Monoclinic La2VOs2B2 from first principles

The starting structure is that of La2Os2AlB2 (C2/c), with Al replaced by V.

VASP relaxed the atoms and the lattice in PBE, with PBE PAW potentials (B, V_pv, La, Os), a 520 eV cutoff, Gaussian smearing of 0.1 eV and 5×5×3 k-points along the computed cell's own vectors. The spins are collinear and spin–orbit coupling is left out, so no moment has an orbital part. An atom's moment is the part within a sphere round it, so the atoms' moments needn't add up to the cell's.

Computing times, on virtual CPUs of a shared server
Method | k-points | Work | Runs | Total CPU time
PBE (VASP) | 5×5×3 | 1 cell of 28 atoms, relaxed | 5 | 19 h
A total includes any relaxation, mostly from another method's geometry, and further runs for band edges, spin states, other properties or references, whose cells and meshes can differ.

The PBE formation energy is against the pure elements, each relaxed by the same method, and has no fitted corrections. In a test on known compounds, such values lay typically 0.05 eV per atom from measured enthalpies, and over 0.18 in one case of ten. It doesn't show whether the crystal is stable against other compounds.

The crystal is monoclinic (C2/c). Its 28-atom cell in fractional coordinates:
a, b, c = 9.031, 9.031, 10.247 Å; α, β, γ = 114.52°, 114.52°, 39.15°
B 0.5038 0.7232 0.9419
B 0.2768 0.4962 0.5581
B 0.4962 0.2768 0.0581
B 0.7232 0.5038 0.4419
B 0.7218 0.9102 0.6443
B 0.0898 0.2782 0.8557
B 0.2782 0.0898 0.3557
B 0.9102 0.7218 0.1443
V 0.1604 0.004 0.6168
V 0.996 0.8396 0.8832
V 0.8396 0.996 0.3832
V 0.004 0.1604 0.1168
La 0.5782 0.9134 0.848
La 0.0866 0.4218 0.652
La 0.4218 0.0866 0.152
La 0.9134 0.5782 0.348
La 0.5421 0.3473 0.8415
La 0.6527 0.4579 0.6585
La 0.4579 0.6527 0.1585
La 0.3473 0.5421 0.3415
Os 0.1513 0.9961 0.8777
Os 0.0039 0.8487 0.6223
Os 0.8487 0.0039 0.1223
Os 0.9961 0.1513 0.3777
Os 0.4878 0.8565 0.5115
Os 0.1435 0.5122 0.9885
Os 0.5122 0.1435 0.4885
Os 0.8565 0.4878 0.0115

Spin moments in μB, in the same order of atoms:
PBE: 0.00 0.00 0.00 0.00 0.00 0.00 0.00 0.00 0.00 0.00 0.00 0.00 0.00 0.00 0.00 0.00 0.00 0.00 0.00 0.00 0.00 0.00 0.00 0.00 0.00 0.00 0.00 0.00

Net spin moment of the 28-atom cell: PBE gives 0.01 μB
Formation energy: PBE gives −0.242 eV/atom
Volume: PBE gives 16.92 Å³ per atom

In PBE the state given has no atom with a moment of 0.1 μB or more, and no gap or one of under 0.1 eV. Its spins started with sizes of 2.5 μB on V. The crystal was first relaxed from a start with parallel spins, and two other patterns of signs were then tried at that geometry. Both ended with much the same moments as the first. An order that wasn't tried may lie lower. The relaxation kept the symmetry of the atoms and their starting spins. Any distortions of under 0.02 Å were then averaged out.